Relaxed structures: Fe2CoNi

Biaxial strain was applied to Fe2CoNi in the (100) plane. Positive strain is tensile. The atoms and the rest of the lattice relaxed, so that the only stress is the imposed one.

Fe2CoNi (P4/mmm), -1% biaxial strain in the (100) plane, spin-polarized, relaxed in PBEsol (VASP):
{"group": "Pmmm", "cell": {"a": 2.846, "b": 2.934, "c": 5.253}, "sites": [["Co", "1f", 0.5, 0.5, 0], ["Fe", "2q", 0, 0, 0.2496], ["Ni", "1h", 0.5, 0.5, 0.5]]}

Fe2CoNi (P4/mmm), -0.5% biaxial strain in the (100) plane, spin-polarized, relaxed in PBEsol (VASP):
{"group": "Pmmm", "cell": {"a": 2.861, "b": 2.904, "c": 5.28}, "sites": [["Co", "1f", 0.5, 0.5, 0], ["Fe", "2q", 0, 0, 0.2494], ["Ni", "1h", 0.5, 0.5, 0.5]]}

Fe2CoNi (P4/mmm), +0.5% biaxial strain in the (100) plane, spin-polarized, relaxed in PBEsol (VASP):
{"group": "Pmmm", "cell": {"a": 2.847, "b": 2.889, "c": 5.333}, "sites": [["Co", "1f", 0.5, 0.5, 0], ["Fe", "2q", 0, 0, 0.249], ["Ni", "1h", 0.5, 0.5, 0.5]]}

Fe2CoNi (P4/mmm), +1% biaxial strain in the (100) plane, spin-polarized, relaxed in PBEsol (VASP):
{"group": "Pmmm", "cell": {"a": 2.82, "b": 2.904, "c": 5.359}, "sites": [["Co", "1f", 0.5, 0.5, 0], ["Fe", "2q", 0, 0, 0.2488], ["Ni", "1h", 0.5, 0.5, 0.5]]}

Fe2CoNi (P4/mmm), +1% biaxial strain in the (100) plane, other dimensions held, spin-polarized, relaxed in PBEsol (VASP):
{"group": "Pmmm", "cell": {"a": 2.875, "b": 2.904, "c": 5.359}, "sites": [["Co", "1f", 0.5, 0.5, 0], ["Fe", "2q", 0, 0, 0.249], ["Ni", "1h", 0.5, 0.5, 0.5]]}
